Crystal record: SnH7N3O3 (P21/c)

SnH7N3O3 was derived from CH7N3O3 (P21/c) by replacing C by Sn.

Method
HSE06+D3: hybrid DFT (VASP), gave the structure
r2SCAN+D3(BJ): meta-GGA DFT (our DFT code), relaxed for itself

Computing times, on virtual CPUs of a shared AMD EPYC server
Method | k-points | One run
HSE06+D3 (VASP) | 5×2×2 | not given
r2SCAN+D3(BJ) (our DFT code) | 6×2×2 | 74 s on 2 CPUs
r2SCAN (our DFT code) | 6×2×2 | 59 s on 2 CPUs
TM (VASP) | 6×2×2 | not given
RS-DDH (VASP) | 3×1×1 | not given
One run is the wall time to compute the 56-atom cell from scratch, at fixed geometry with those k-points, plus any analysis of its bands, orbitals and charges, which differs between methods. One run of RS-DDH (VASP) leaves out the run for its permittivity. Semilocal runs correct the energies, forces and stresses of HSE06+D3 (VASP) for a coarse k-mesh, and a single run's time leaves them out.

An atom moved by 1.6 Å as the cell relaxed, so its bonds may not be those that it was built with. The cell's proportions changed by 68% as it relaxed. HSE06+D3 (VASP): In tests on layered crystals, this functional mostly had a layer's own lattice within 1%, but put the layers 2 to 3% too far apart. The HSE06+D3 k-mesh is coarse, which can put its gap about 0.05 eV off.

Properties
Property | HSE06+D3 | r2SCAN+D3(BJ)
Band gap (eV) | 5.32 | 3.96
Formation energy (eV/atom) | n/a | −0.186
Volume per atom (Å³) | 11.05 | 10.81
Harmonic-mean hole mass (m_e) | n/a | 2.99

In HSE06+D3 the gap is direct. Local-orbital LDA in the program CP2K disagrees on the formation energy, giving −0.467 eV/atom. The hybrid RS-DDH in the program VASP disagrees on the band gap, giving 7.37 eV. The machine-learned potential MACE-MPA-0+D3(BJ) has no result, as it relaxes the crystal to another structure.

Stability
At 0 K, rVV10 in our DFT code finds no imaginary vibration at the zone centre.

Structure
Monoclinic, P21/c (No. 14), with a = 4.501 Å, b = 12.448 Å, c = 11.071 Å, β = 93.9°
H 4e (0.561, 0.1124, 0.4346), 4e (0.253, 0.8681, 0.1031), 4e (0.818, 0.3994, 0.1333), 4e (0.824, 0.2686, 0.1291), 4e (0.246, 0.1360, 0.0515), 4e (0.193, 0.2719, 0.3074), 4e (0.370, 0.3608, 0.0525)
Sn 4e (0.402, 0.3271, 0.4236)
N 4e (0.542, 0.3352, 0.0046), 4e (0.819, 0.3355, 0.0763), 4e (0.703, 0.0481, 0.2305)
O 4e (0.772, 0.0027, 0.1344), 4e (0.406, 0.4943, 0.1882), 4e (0.745, 0.1457, 0.2431)